Magnetic moments of EuCu4Al8 (I4/mmm)

The starting structure is Materials Project mp-1104923.

VASP relaxed the atoms and the lattice in PBE+U, with PBE PAW potentials (Al, Cu, Eu), a 520 eV cutoff, Gaussian smearing of 0.1 eV, U = 6 eV on Eu f and 6×6×6 k-points along the computed cell's own vectors. The spins are collinear and spin–orbit coupling is left out, so no moment has an orbital part. An atom's moment is the part within a sphere round it, so the atoms' moments needn't add up to the cell's. In a test, a search of spin orders like the one below ended with antiparallel spins for three in four known antiferromagnets, and with parallel ones for seven in eight ferromagnets.

Computing times, on virtual CPUs of a shared Intel Xeon server
Method | k-points | Work | Runs | Total CPU time
PBE+U (VASP) | 6×6×6 | 1 cell of 13 atoms, relaxed | 6 | 22 h
A total includes any relaxation, mostly from another method's geometry, and further runs for band edges, spin states, other properties or references, whose cells and meshes can differ.

The PBE+U formation energy is against the pure elements, each relaxed by the same method, and has no fitted corrections. In a test on known compounds, such values lay typically 0.05 eV per atom from measured enthalpies, and over 0.18 in one case of ten. It doesn't show whether the crystal is stable against other compounds.

Property | Method and value
Net spin moment of the 13-atom cell | PBE+U gives 7.03 μB
Formation energy | PBE+U gives −0.269 eV/atom
Volume | PBE+U gives 15.76 Å³ per atom

In PBE+U the state given has parallel spins, and no gap or one of under 0.1 eV. Its spins started with sizes of 7 μB on Eu. The crystal was first relaxed from a start with parallel spins, and two other patterns of signs were then tried at that geometry. The first state is the one given. The nearest other had antiparallel spins that cancel, and lay within 1 meV per atom of Eu of it, above or below. So small a difference leaves the true order open. The relaxation kept the symmetry of the atoms and their starting spins. Any distortions of under 0.02 Å were then averaged out.

The crystal is tetragonal, I4/mmm (No. 139), with a = 8.876 Å, c = 5.200 Å. These and the sites are of the conventional cell, and the computed one has 13 atoms.

Element | Site | Position | Spin moment in PBE+U (μB)
Al | 8i | 0, 0.3479, 0 | 0.00
Al | 8j | 0, 0.2222, 1/2 | 0.00
Cu | 8f | 1/4, 1/4, 1/4 | 0.00
Eu | 2a | 0, 0, 0 | 6.68